GaAl7Sb7As (Pmm2)

GaAl7Sb7As was built from InAl7As8 (Pmm2; itself made from AlAs by substitution) by replacing In by Ga, then replacing 87.5% of the As by Sb in an ordered pattern.

How was it computed?
The geometry is from HSE06 (VASP, 450 eV cutoff) under symmetry constraints. Single-point runs followed with the hybrid r2SCAN50 (VASP). Values from r2SCAN (VASP) and the machine-learned potential SevenNet-l3i5 follow a separate relaxation.

Computing times, on virtual CPUs of a shared Intel Xeon server
Method | k-points | One run
HSE06 (VASP) | 5×2×2 | 8.9 min on 16 CPUs
r2SCAN (VASP) | 6×3×2 | 5 min on 2 CPUs
r2SCAN50 (VASP) | 3×2×1 | 6.8 min on 2 CPUs
SevenNet-l3i5 | n/a | under 1 s on 1 CPU
One run is the wall time to compute the 16-atom cell from scratch, at fixed geometry with those k-points, plus any analysis of its bands, orbitals and charges, which differs between methods. Semilocal runs correct the energies, forces and stresses of HSE06 (VASP) for a coarse k-mesh, and a single run's time leaves them out.

Spin-orbit coupling is left out of the properties listed below, though the crystal holds Sb. r2SCAN50 is a global hybrid on r2SCAN. r2SCAN50 typically makes a semiconductor's gap 2.2 eV too wide. The HSE06 k-mesh is coarse, which can put its gap about 0.05 eV off.

Where are the atoms?
Orthorhombic, Pmm2 (No. 25), with a = 4.322 Å, b = 8.641 Å, c = 12.210 Å
Al 2g (0, 0.248, 0.0026), 1d (1/2, 1/2, 0.2512), 2g (0, 0.237, 0.4928), 1d (1/2, 1/2, 0.7455), 1c (1/2, 0, 0.7495)
Sb 2h (1/2, 0.246, 0.1298), 1b (0, 1/2, 0.3764), 2h (1/2, 0.246, 0.6202), 1b (0, 1/2, 0.8748), 1a (0, 0, 0.8752)
As 1a (0, 0, 0.3748)
Ga 1c (1/2, 0, 0.2619)

Ga has 2 As at 2.56 and 2 Sb at 2.67 Å.

What does the calculation predict?
Property | Method and value
Band gap (eV) | HSE06 gives 1.08, r2SCAN gives 0.75, r2SCAN50 gives 3.03
Formation energy (eV/atom) | HSE06 gives −0.302, r2SCAN gives −0.273, SevenNet-l3i5 gives −0.195
Volume per atom (Å³) | HSE06 gives 28.50, r2SCAN gives 28.64, SevenNet-l3i5 gives 29.48
Harmonic-mean electron mass (m_e) | r2SCAN gives 0.118
Harmonic-mean hole mass (m_e) | r2SCAN gives 0.19

In HSE06 the gap is direct; the valence edge is mainly Sb p.

What is known of its stability?
Its HSE06 energy of mixing from GaAl7As8 and GaAl7Sb8 in the Pmm2 structure is +21 meV/atom.